Crystal record: Co2Pt3PdSi3 (Amm2)

The starting structure is that of Pt2Si (P-62m), with 1/6 of the Pt replaced by Pd and 1/3 of the Pt replaced by Co in one ordered arrangement.

How was it computed?
We optimised the atoms and lattice with plane-wave PBEsol in VASP, keeping the symmetry. For comparison we relaxed it with the machine-learned potential PET-OMat-S.

Computing times, on virtual CPUs of a shared server
Method | k-points | One run
PBEsol (VASP) | 9×6×6 | 3 min on 2 CPUs
PET-OMat-S | n/a | under 1 s on 1 CPU
One run is the wall time to compute the 9-atom cell from scratch, at fixed geometry with those k-points, plus any analysis of its bands, orbitals and charges, which differs between methods.

A machine-learned potential finds that this structure, once disturbed, distorts and gains at least 20 meV per atom. The density of states is a broadened average over interpolated bands, and can be 20% or more from the value at the Fermi level itself. Bulk Co2Pt3PdSi3 was computed with parallel spins. At its relaxed geometry under PBEsol, one antiparallel start ends about 35 meV per magnetic atom higher, and no other order was tried.

Where are the atoms?
data_Co2Pt3PdSi3
_symmetry_space_group_name_H-M 'Amm2'
_symmetry_Int_Tables_number 38
_cell_length_a 3.482
_cell_length_b 11.082
_cell_length_c 6.26
_cell_angle_alpha 90
_cell_angle_beta 90
_cell_angle_gamma 90
loop_
_atom_site_label
_atom_site_fract_x
_atom_site_fract_y
_atom_site_fract_z
Si1 0 0.165 0.4961
Si2 0.5 0 0.0004
Co1 0.5 0.1916 0.2039
Pd1 0 0 0.2579
Pt1 0.5 0 0.603
Pt2 0 0.3603 0.3693

What does the calculation predict?
Property | PBEsol | PET-OMat-S
Formation energy (eV/atom) | −0.496 | −0.459
Spin moment per atom (μB) | 0.22 | n/a
Volume per atom (Å³) | 13.42 | 13.83
Density of states at E_F (states/eV per atom) | 0.72 | n/a

It has no band gap in PBEsol, and the states at the Fermi level are mainly Co d.

What is known of its stability?
At 0 K, PET-OMat-S finds it unstable against strain.